Relaxed structures: IrPt2Al2

Hydrostatic pressure was applied to IrPt2Al2. The atoms and the lattice relaxed at each pressure.

IrPt2Al2 (P-3m1), relaxed in PBEsol (our DFT code):
{"group": "P-3m1", "cell": {"a": 4.097, "c": 5.158}, "sites": [["Al", "2d", "1/3", "2/3", 0.1784], ["Ir", "1a", 0, 0, 0], ["Pt", "2d", "1/3", "2/3", 0.6635]]}

IrPt2Al2 (P-3m1), relaxed in WC (Quantum ESPRESSO):
{"group": "P-3m1", "cell": {"a": 4.107, "c": 5.174}, "sites": [["Al", "2d", "1/3", "2/3", 0.1784], ["Ir", "1a", 0, 0, 0], ["Pt", "2d", "1/3", "2/3", 0.6634]]}

IrPt2Al2 (P-3m1), relaxed in vdW-DF3-opt1 (Quantum ESPRESSO):
{"group": "P-3m1", "cell": {"a": 4.116, "c": 5.192}, "sites": [["Al", "2d", "1/3", "2/3", 0.1798], ["Ir", "1a", 0, 0, 0], ["Pt", "2d", "1/3", "2/3", 0.6639]]}

IrPt2Al2 (P-3m1), relaxed in r2SCAN+rVV10 (VASP):
{"group": "P-3m1", "cell": {"a": 4.1, "c": 5.161}, "sites": [["Al", "2d", "1/3", "2/3", 0.1779], ["Ir", "1a", 0, 0, 0], ["Pt", "2d", "1/3", "2/3", 0.6634]]}

IrPt2Al2 (P-3m1), relaxed in sX-LDA (VASP):
{"group": "P-3m1", "cell": {"a": 4.035, "c": 5.122}, "sites": [["Al", "2d", "1/3", "2/3", 0.182], ["Ir", "1a", 0, 0, 0], ["Pt", "2d", "1/3", "2/3", 0.6652]]}

IrPt2Al2 (P-3m1), relaxed in HSE06 (our DFT code):
{"group": "P-3m1", "cell": {"a": 4.098, "c": 5.159}, "sites": [["Al", "2d", "1/3", "2/3", 0.1791], ["Ir", "1a", 0, 0, 0], ["Pt", "2d", "1/3", "2/3", 0.6647]]}

IrPt2Al2 (P-3m1), relaxed in vdW-DF-cx (SIESTA):
{"group": "P-3m1", "cell": {"a": 4.122, "c": 5.21}, "sites": [["Al", "2d", "1/3", "2/3", 0.1788], ["Ir", "1a", 0, 0, 0], ["Pt", "2d", "1/3", "2/3", 0.6634]]}

IrPt2Al2 (P-3m1), at 5 GPa, relaxed in r2SCAN (our DFT code):
{"group": "P-3m1", "cell": {"a": 4.076, "c": 5.129}, "sites": [["Al", "2d", "1/3", "2/3", 0.1773], ["Ir", "1a", 0, 0, 0], ["Pt", "2d", "1/3", "2/3", 0.6629]]}

IrPt2Al2 (P-3m1), at 5 GPa, relaxed in PBEsol (our DFT code):
{"group": "P-3m1", "cell": {"a": 4.067, "c": 5.116}, "sites": [["Al", "2d", "1/3", "2/3", 0.1774], ["Ir", "1a", 0, 0, 0], ["Pt", "2d", "1/3", "2/3", 0.6626]]}

IrPt2Al2 (P-3m1), at 5 GPa, relaxed in WC (Quantum ESPRESSO):
{"group": "P-3m1", "cell": {"a": 4.076, "c": 5.131}, "sites": [["Al", "2d", "1/3", "2/3", 0.1774], ["Ir", "1a", 0, 0, 0], ["Pt", "2d", "1/3", "2/3", 0.6625]]}

IrPt2Al2 (P-3m1), at 5 GPa, relaxed in vdW-DF3-opt1 (Quantum ESPRESSO):
{"group": "P-3m1", "cell": {"a": 4.084, "c": 5.147}, "sites": [["Al", "2d", "1/3", "2/3", 0.1787], ["Ir", "1a", 0, 0, 0], ["Pt", "2d", "1/3", "2/3", 0.6629]]}

IrPt2Al2 (P-3m1), at 5 GPa, relaxed in r2SCAN+rVV10 (VASP):
{"group": "P-3m1", "cell": {"a": 4.07, "c": 5.12}, "sites": [["Al", "2d", "1/3", "2/3", 0.177], ["Ir", "1a", 0, 0, 0], ["Pt", "2d", "1/3", "2/3", 0.6625]]}

IrPt2Al2 (P-3m1), at 5 GPa, relaxed in sX-LDA (VASP):
{"group": "P-3m1", "cell": {"a": 4.007, "c": 5.078}, "sites": [["Al", "2d", "1/3", "2/3", 0.181], ["Ir", "1a", 0, 0, 0], ["Pt", "2d", "1/3", "2/3", 0.6642]]}

IrPt2Al2 (P-3m1), at 5 GPa, relaxed in HSE06 (our DFT code):
{"group": "P-3m1", "cell": {"a": 4.067, "c": 5.116}, "sites": [["Al", "2d", "1/3", "2/3", 0.1782], ["Ir", "1a", 0, 0, 0], ["Pt", "2d", "1/3", "2/3", 0.6637]]}

IrPt2Al2 (P-3m1), at 5 GPa, relaxed in vdW-DF-cx (SIESTA):
{"group": "P-3m1", "cell": {"a": 4.088, "c": 5.164}, "sites": [["Al", "2d", "1/3", "2/3", 0.1776], ["Ir", "1a", 0, 0, 0], ["Pt", "2d", "1/3", "2/3", 0.6619]]}

IrPt2Al2 (P-3m1), at 10 GPa, relaxed in r2SCAN (our DFT code):
{"group": "P-3m1", "cell": {"a": 4.049, "c": 5.09}, "sites": [["Al", "2d", "1/3", "2/3", 0.1765], ["Ir", "1a", 0, 0, 0], ["Pt", "2d", "1/3", "2/3", 0.6622]]}

IrPt2Al2 (P-3m1), at 10 GPa, relaxed in PBEsol (our DFT code):
{"group": "P-3m1", "cell": {"a": 4.039, "c": 5.078}, "sites": [["Al", "2d", "1/3", "2/3", 0.1766], ["Ir", "1a", 0, 0, 0], ["Pt", "2d", "1/3", "2/3", 0.6618]]}

IrPt2Al2 (P-3m1), at 10 GPa, relaxed in WC (Quantum ESPRESSO):
{"group": "P-3m1", "cell": {"a": 4.049, "c": 5.092}, "sites": [["Al", "2d", "1/3", "2/3", 0.1765], ["Ir", "1a", 0, 0, 0], ["Pt", "2d", "1/3", "2/3", 0.6617]]}

IrPt2Al2 (P-3m1), at 10 GPa, relaxed in vdW-DF3-opt1 (Quantum ESPRESSO):
{"group": "P-3m1", "cell": {"a": 4.055, "c": 5.107}, "sites": [["Al", "2d", "1/3", "2/3", 0.1777], ["Ir", "1a", 0, 0, 0], ["Pt", "2d", "1/3", "2/3", 0.6621]]}

IrPt2Al2 (P-3m1), at 10 GPa, relaxed in r2SCAN+rVV10 (VASP):
{"group": "P-3m1", "cell": {"a": 4.044, "c": 5.083}, "sites": [["Al", "2d", "1/3", "2/3", 0.1763], ["Ir", "1a", 0, 0, 0], ["Pt", "2d", "1/3", "2/3", 0.6618]]}

IrPt2Al2 (P-3m1), at 10 GPa, relaxed in sX-LDA (VASP):
{"group": "P-3m1", "cell": {"a": 3.981, "c": 5.04}, "sites": [["Al", "2d", "1/3", "2/3", 0.1802], ["Ir", "1a", 0, 0, 0], ["Pt", "2d", "1/3", "2/3", 0.6634]]}

IrPt2Al2 (P-3m1), at 10 GPa, relaxed in HSE06 (our DFT code):
{"group": "P-3m1", "cell": {"a": 4.04, "c": 5.078}, "sites": [["Al", "2d", "1/3", "2/3", 0.1774], ["Ir", "1a", 0, 0, 0], ["Pt", "2d", "1/3", "2/3", 0.663]]}

IrPt2Al2 (P-3m1), at 10 GPa, relaxed in vdW-DF-cx (SIESTA):
{"group": "P-3m1", "cell": {"a": 4.059, "c": 5.122}, "sites": [["Al", "2d", "1/3", "2/3", 0.1767], ["Ir", "1a", 0, 0, 0], ["Pt", "2d", "1/3", "2/3", 0.6612]]}

IrPt2Al2 (P-3m1), at 20 GPa, relaxed in r2SCAN (our DFT code):
{"group": "P-3m1", "cell": {"a": 4.001, "c": 5.025}, "sites": [["Al", "2d", "1/3", "2/3", 0.1752], ["Ir", "1a", 0, 0, 0], ["Pt", "2d", "1/3", "2/3", 0.661]]}

IrPt2Al2 (P-3m1), at 20 GPa, relaxed in PBEsol (our DFT code):
{"group": "P-3m1", "cell": {"a": 3.991, "c": 5.012}, "sites": [["Al", "2d", "1/3", "2/3", 0.1753], ["Ir", "1a", 0, 0, 0], ["Pt", "2d", "1/3", "2/3", 0.6606]]}

IrPt2Al2 (P-3m1), at 20 GPa, relaxed in WC (Quantum ESPRESSO):
{"group": "P-3m1", "cell": {"a": 4.0, "c": 5.026}, "sites": [["Al", "2d", "1/3", "2/3", 0.1751], ["Ir", "1a", 0, 0, 0], ["Pt", "2d", "1/3", "2/3", 0.6605]]}

IrPt2Al2 (P-3m1), at 20 GPa, relaxed in vdW-DF3-opt1 (Quantum ESPRESSO):
{"group": "P-3m1", "cell": {"a": 4.006, "c": 5.038}, "sites": [["Al", "2d", "1/3", "2/3", 0.1762], ["Ir", "1a", 0, 0, 0], ["Pt", "2d", "1/3", "2/3", 0.6608]]}

IrPt2Al2 (P-3m1), at 20 GPa, relaxed in r2SCAN+rVV10 (VASP):
{"group": "P-3m1", "cell": {"a": 3.997, "c": 5.019}, "sites": [["Al", "2d", "1/3", "2/3", 0.1751], ["Ir", "1a", 0, 0, 0], ["Pt", "2d", "1/3", "2/3", 0.6607]]}

IrPt2Al2 (P-3m1), at 20 GPa, relaxed in sX-LDA (VASP):
{"group": "P-3m1", "cell": {"a": 3.936, "c": 4.976}, "sites": [["Al", "2d", "1/3", "2/3", 0.1788], ["Ir", "1a", 0, 0, 0], ["Pt", "2d", "1/3", "2/3", 0.6622]]}

IrPt2Al2 (P-3m1), at 20 GPa, relaxed in HSE06 (our DFT code):
{"group": "P-3m1", "cell": {"a": 3.992, "c": 5.013}, "sites": [["Al", "2d", "1/3", "2/3", 0.1762], ["Ir", "1a", 0, 0, 0], ["Pt", "2d", "1/3", "2/3", 0.6618]]}

IrPt2Al2 (P-3m1), at 20 GPa, relaxed in vdW-DF-cx (SIESTA):
{"group": "P-3m1", "cell": {"a": 4.007, "c": 5.052}, "sites": [["Al", "2d", "1/3", "2/3", 0.1751], ["Ir", "1a", 0, 0, 0], ["Pt", "2d", "1/3", "2/3", 0.6597]]}
